Hf2Ni3Cu4 (C2/m)

The starting structure is a calculated one, made by putting other elements into a structure from the Materials Project or the Crystallography Open Database and relaxing it with the learned potential PET-OMat.

Our DFT code relaxed the cell in r2SCAN, with our DFT code's soft PAW datasets, plane waves to 500 eV, Gaussian smearing of 0.1 eV. That geometry also served for the hybrid HSE06 (our DFT code). A copy was also relaxed with PBEsol (our DFT code) and the machine-learned potential SevenNet-l3i5.

Computing times, on virtual CPUs of a shared Intel Xeon server
Method | k-points | One run
r2SCAN (our DFT code) | 8×8×5 | 1.8 min on 2 CPUs
r2SCAN (VASP) | 8×8×5 | not given
PBEsol (our DFT code) | 8×8×5 | 2 min on 1 CPU
r2SCAN+rVV10 (our DFT code) | 8×8×5 | 1.7 min on 1 CPU
HSE06 (our DFT code) | 8×8×5 | 2.1 min on 8 CPUs
SevenNet-l3i5 | n/a | under 1 s on 1 CPU
One run is the wall time to compute the 9-atom cell from scratch, at fixed geometry with those k-points, plus any analysis of its bands, orbitals and charges, which differs between methods.

The properties listed below are for a state with no moment on Ni. HSE06 tends to make a metal's bands too wide and its moments too large, so a GGA is often nearer to measurement. The density of states is a broadened average over interpolated bands, and can be 20% or more from the value at the Fermi level itself.

Formation energy (eV/atom): r2SCAN gives −0.318, PBEsol gives −0.343, SevenNet-l3i5 gives −0.330
Volume per atom (Å³): r2SCAN gives 13.01, PBEsol gives 12.84, SevenNet-l3i5 gives 13.07
Bulk modulus (GPa): PBEsol gives 183, SevenNet-l3i5 gives 170
Density of states at E_F (states/eV per atom): r2SCAN gives 0.42, HSE06 gives 0.29, PBEsol gives 0.45
Shear modulus (GPa): PBEsol gives 84, SevenNet-l3i5 gives 53
Debye temperature from elasticity (K): PBEsol gives 388, SevenNet-l3i5 gives 310
Highest phonon at Γ (cm⁻¹): PBEsol gives 385, SevenNet-l3i5 gives 355

It has no band gap in r2SCAN. It has none in HSE06 either.

At 0 K, PBEsol finds no imaginary vibration at the zone centre.

data_Hf2Ni3Cu4
_symmetry_space_group_name_H-M 'C2/m'
_symmetry_Int_Tables_number 12
_cell_length_a 4.735
_cell_length_b 8.168
_cell_length_c 6.287
_cell_angle_alpha 90
_cell_angle_beta 105.69
_cell_angle_gamma 90
loop_
_atom_site_label
_atom_site_fract_x
_atom_site_fract_y
_atom_site_fract_z
Ni1 0 0 0
Ni2 0.25 0.25 0
Cu1 0.1265 0.1625 0.3463
Hf1 0.5927 0 0.2503